Relaxed structures: Mn2NiAl3

Films of Mn2NiAl3 were cut with (110) or (101) faces. Each has the bulk's composition, and bare surfaces. Indices refer to the conventional cell of the ordered crystal (P4/mmm). On the tetragonal axes of the simpler crystal in which Mn and Ni aren't told apart, (110) is of the type {110} and (101) is of the type {301}. The in-plane lattice was held at the bulk's, and all atoms relaxed.

The (101) surface of Mn2NiAl3 (P4/mmm), 8.0 Å film, spin-polarized, relaxed in r2SCAN:
18
Lattice="10.5408 0 0 0 2.7577 0 0 0 20.1258" pbc="T T F"
Al 1.003 1.379 6.484
Mn 6.516 0 6.554
Ni 9.739 0 7.332
Al 4.392 1.379 7.317
Mn 2.343 0 8.235
Al 7.959 1.379 8.289
Al 0.229 1.379 9.09
Mn 5.826 0 9.23
Ni 8.974 0 10.063
Al 3.704 1.379 10.063
Mn 1.581 0 10.896
Al 7.179 1.379 11.035
Al 9.989 1.379 11.837
Mn 5.065 0 11.891
Ni 8.21 0 12.794
Al 3.016 1.379 12.809
Mn 0.892 0 13.572
Al 6.404 1.379 13.642

The (101) surface of Mn2NiAl3 (P4/mmm), 8.0 Å film, spin-polarized, relaxed in PBEsol:
18
Lattice="10.1172 0 0 0 2.758 0 0 0 20.1258" pbc="T T F"
Mn 6.237 0 6.614
Al 1.136 1.379 6.615
Al 4.178 1.379 7.314
Ni 9.456 0 7.421
Mn 2.299 0 8.342
Al 7.628 1.379 8.263
Mn 5.543 0 9.144
Al 0.33 1.379 9.195
Ni 8.614 0 10.063
Al 3.555 1.379 10.063
Al 6.78 1.379 10.931
Mn 1.567 0 10.982
Mn 4.811 0 11.784
Al 9.599 1.379 11.863
Ni 7.771 0 12.705
Al 2.931 1.379 12.812
Mn 0.873 0 13.511
Al 5.974 1.379 13.511
